EuAg2Zn2 (I4/mmm)

EuAg2Zn2 was built from CaAg2Zn2 (I4/mmm) by replacing Ca by Eu.

Structure relaxed by PBEsol in our DFT code. Also run on that structure: LDA+U+SOC (VASP; U = 6 eV on Eu f) and PBEsol+U (VASP; U = 6 eV on Eu f).

Computing times, on virtual CPUs of a shared AMD EPYC server
Method | k-points | One run
PBEsol (our DFT code) | 10×10×10 | 69 s on 1 CPU
LDA+U+SOC (VASP) | 10×10×10 | not given
PBEsol+U (VASP) | 10×10×10 | not given
r2SCAN (our DFT code) | 10×10×10 | 58 s on 1 CPU
One run is the wall time to compute the 5-atom cell from scratch, at fixed geometry with those k-points, plus any analysis of its bands, orbitals and charges, which differs between methods.

PBEsol: This metal's shear constants change too much with the k-mesh or smearing to give. PBEsol: Without U the 4f levels lie too near the Fermi level. LDA+U+SOC: An open 4f shell can settle in one of several states; the spins' axis needn't be the easy one; the orbital moments and any gap depend on which of an open shell's states the run finds, which needn't be the lowest. PBEsol+U: An open 4f shell can settle in one of several states. Bulk EuAg2Zn2 was computed with parallel spins. At its relaxed geometry under PBEsol, the lower of two antiparallel starts ends within 15 meV per magnetic atom, so the true order is left open.

Property | Method and value
Formation energy (eV/atom) | PBEsol gives −0.224
Spin moment per atom (μB) | PBEsol gives 1.42, LDA+U+SOC gives 1.43, PBEsol+U gives 1.45
Volume per atom (Å³) | PBEsol gives 19.77
Bulk modulus (GPa) | PBEsol gives 68

It has no band gap in PBEsol, and the states at the Fermi level are mainly Eu f. The machine-learned potential SevenNet-l3i5 disagrees on the volume per atom, giving 21.39 Å³. The hybrid HSE06 in our DFT code has no result, as it relaxes the crystal to another structure.

At 0 K, PBEsol finds no imaginary vibration at the zone centre.

data_EuAg2Zn2
_symmetry_space_group_name_H-M 'I4/mmm'
_symmetry_Int_Tables_number 139
_cell_length_a 4.206
_cell_length_b 4.206
_cell_length_c 11.177
_cell_angle_alpha 90
_cell_angle_beta 90
_cell_angle_gamma 90
loop_
_atom_site_label
_atom_site_fract_x
_atom_site_fract_y
_atom_site_fract_z
Eu1 0 0 0
Zn1 0 0 0.3898
Ag1 0 0.5 0.25